Relaxed structures: Zr2VSe6

Sheets with different numbers of (0001) layers were taken from layered Zr2VSe6, stacked as in the bulk. Each sheet stands free in vacuum, and its atoms and in-plane lattice relaxed.

Zr2VSe6 (R-3), spin-polarized, relaxed in rVV10:
{"group": "R-3", "cell": {"a": 6.418, "c": 18.346}, "sites": [["Se", "18f", 0.0007, 0.3186, 0.0866], ["V", "3a", 0, 0, 0], ["Zr", "6c", 0, 0, 0.333]]}

A sheet of Zr2VSe6 (R-3), 1 layer, spin-polarized, relaxed in r2SCAN+D3(BJ):
9
Lattice="6.3641 0 0 -3.182 5.5114 0 0 0 16.1782" pbc="T T F"
Se 2.021 0 6.531
Se -1.011 1.75 6.531
Se 2.172 3.761 6.531
V 0 0 8.089
Zr 3.182 1.837 8.089
Zr 0 3.674 8.089
Se 4.343 0 9.648
Se 1.011 1.75 9.648
Se -2.172 3.761 9.648

A sheet of Zr2VSe6 (R-3), 1 layer, spin-polarized, relaxed in rVV10:
9
Lattice="6.4021 0 0 -3.201 5.5444 0 0 0 16.1782" pbc="T T F"
Se 2.035 0 6.495
Se -1.017 1.762 6.495
Se 2.184 3.782 6.495
V 0 0 8.089
Zr 3.201 1.848 8.089
Zr 0 3.696 8.089
Se 4.368 0 9.684
Se 1.017 1.762 9.684
Se -2.184 3.782 9.684

A sheet of Zr2VSe6 (R-3), 2 layers, spin-polarized, relaxed in r2SCAN+D3(BJ):
18
Lattice="6.3596 0 0 -3.1798 5.5076 0 0 0 22.2937" pbc="T T F"
Se 2.016 0.003 6.516
Se 5.349 1.745 6.516
Se 2.174 3.76 6.516
V 0 0 8.095
Zr 3.18 1.836 8.069
Zr 0 3.672 8.061
Se 1.009 1.755 9.632
Se -2.165 3.756 9.632
Se 1.156 5.504 9.632
Se 2.171 0.081 12.662
Se 5.204 1.839 12.662
Se 2.165 3.587 12.662
Zr 0 0 14.224
V 3.18 1.836 14.198
Zr 0 3.672 14.233
Se 4.19 0.091 15.778
Se 1.164 1.833 15.778
Se 4.186 3.583 15.778

A sheet of Zr2VSe6 (R-3), 2 layers, spin-polarized, relaxed in rVV10:
18
Lattice="6.4087 0 0 -3.2044 5.5501 0 0 0 22.2937" pbc="T T F"
Se 2.018 0.002 6.493
Se 5.398 1.746 6.493
Se 2.198 3.802 6.493
Zr 3.204 1.85 8.049
Zr 0 3.7 8.037
V 0 0 8.178
Se 1.024 1.781 9.677
Se -2.173 3.773 9.677
Se 1.15 5.546 9.677
Se 2.181 0.069 12.617
Se 5.259 1.854 12.617
Se 2.173 3.627 12.617
V 3.204 1.85 14.116
Zr 0 0 14.245
Zr 0 3.7 14.256
Se 4.215 0.104 15.8
Se 1.187 1.848 15.8
Se 4.211 3.599 15.8
